Hf4CB (I41md)

This crystal was derived from Hf4CN (I41md) by replacing N by B.

How was it computed?
Our DFT code relaxed the cell in r2SCAN, with our DFT code's soft PAW datasets, plane waves to 500 eV, Gaussian smearing of 0.1 eV. That geometry also served for the hybrid HSE06 (our DFT code). A copy was also relaxed with PBEsol (our DFT code) and the machine-learned potential SevenNet-0.

Computing times, on virtual CPUs of a shared AMD EPYC server
Method | k-points | One run
r2SCAN (our DFT code) | 6×6×6 | 2.7 min on 1 CPU
r2SCAN (VASP) | 6×6×6 | not given
PBEsol (our DFT code) | 6×6×6 | 1.7 min on 1 CPU
MS0 (VASP) | 6×6×6 | not given
r2SCAN+rVV10 (our DFT code) | 6×6×6 | 94 s on 1 CPU
HSE06 (our DFT code) | 6×6×6 | 5.1 min on 12 CPUs
SevenNet-0 | n/a | under 1 s on 1 CPU
One run is the wall time to compute the 12-atom cell from scratch, at fixed geometry with those k-points, plus any analysis of its bands, orbitals and charges, which differs between methods.

The formation energy's elemental references include diamond-cubic C. HSE06 tends to make a metal's bands too wide and its moments too large, so a GGA is often nearer to measurement. The density of states is a broadened average over interpolated bands, and can be 20% or more from the value at the Fermi level itself.

Where are the atoms?
The crystal is tetragonal (I41md). Its primitive cell in extended XYZ format, in Å:
12
Lattice="-3.8693 3.8693 3.4364 3.8693 -3.8693 3.4364 3.8693 3.8693 -3.4364" pbc="T T T"
C 0 0 3.449
C 3.869 0 1.731
B 0 0 6.825
B 0 3.869 1.67
Hf 0 1.571 5.091
Hf 2.298 0 3.373
Hf 3.869 2.298 1.655
Hf 1.571 3.869 -0.063
Hf 0 1.541 1.744
Hf 2.328 0 0.026
Hf 3.869 2.328 -1.692
Hf 5.41 0 0.026

What is known of its stability?
At 0 K, SevenNet-0 finds a vibration that is very soft or unstable.

What does the calculation predict?
Property | Method and value
Formation energy (eV/atom) | r2SCAN gives −0.541, PBEsol gives −0.468, SevenNet-0 gives −0.527
Volume per atom (Å³) | r2SCAN gives 17.15, PBEsol gives 16.78, SevenNet-0 gives 17.34
Density of states within 0.4 eV of E_F (states/eV per atom) | r2SCAN gives 0.63, HSE06 gives 0.48, PBEsol gives 0.74
Highest phonon at Γ (cm⁻¹) | PBEsol gives 611, SevenNet-0 gives 563

It has no band gap in r2SCAN, and the states at the Fermi level are mainly Hf d. It has none in HSE06 either.